Triclinic Ag2Ga2TeSe3 from first principles

Ag2Ga2TeSe3 was derived from Ag2Ga2SSe3 (C2) by rearranging the Ga and Ag atoms into a pattern of space group P1, then replacing S by Te.

VASP relaxed the cell in r2SCAN, with PBE PAW potentials (Ga_d, Se, Ag, Te), a 450 eV cutoff, Gaussian smearing of 0.1 eV. A copy was also relaxed with PBEsol (VASP) and the machine-learned potential PET-OMat-S.

Computing times, on virtual CPUs of a shared Intel Xeon server
Method | k-points | One run
r2SCAN (VASP) | 5×5×4 | 4.1 min on 12 CPUs
PBEsol (VASP) | 5×5×4 | 3.1 min on 8 CPUs
HSE06 (VASP) | 6×6×4 | 2.8 h on 16 CPUs
PET-OMat-S | n/a | under 1 s on 1 CPU
One run is the wall time to compute the 16-atom cell from scratch, at fixed geometry with those k-points, plus any analysis of its bands, orbitals and charges, which differs between methods. HSE06 (VASP) takes its exact exchange from every second k-point along each axis.

The crystal is triclinic (P1). Its primitive cell in extended XYZ format, in Å:
16
Lattice="-6.5581 -2.9209 -0.2059 -3.8481 3.058 -5.501 2.7975 -5.9074 -5.1665" pbc="T T T"
Te -5.137 -1.616 -2.724
Te -2.381 -1.134 -8.023
Ga -3.198 0.158 -3.549
Ga -4.449 -5.776 -7.512
Ga -1.855 -2.802 -6.196
Ga -5.808 -2.86 -5.048
Ag -6.536 -3.017 -9.096
Ag -4.422 0.461 -7.169
Ag -8.492 -0.738 -6.488
Ag -3.628 -2.707 -9.782
Se -4.072 1.734 -4.997
Se -3.76 -4.393 -5.49
Se -4.895 -4.903 -9.61
Se -1.219 -1.408 -4.072
Se 0.145 -4.368 -6.576
Se -6.142 -1.559 -6.943

Ga has 3 Se at 2.31 to 2.62 and 1 Te at 2.53 to 2.76 Å.

At 0 K, PET-OMat-S finds no imaginary vibration at the zone centre.

Method | Formation energy (eV/atom) | Volume per atom (Å³) | Bulk modulus (GPa)
r2SCAN | −0.354 | 26.05 | n/a
PBEsol | −0.252 | 25.24 | n/a
PET-OMat-S | −0.303 | 27.21 | 28

It has no band gap in r2SCAN.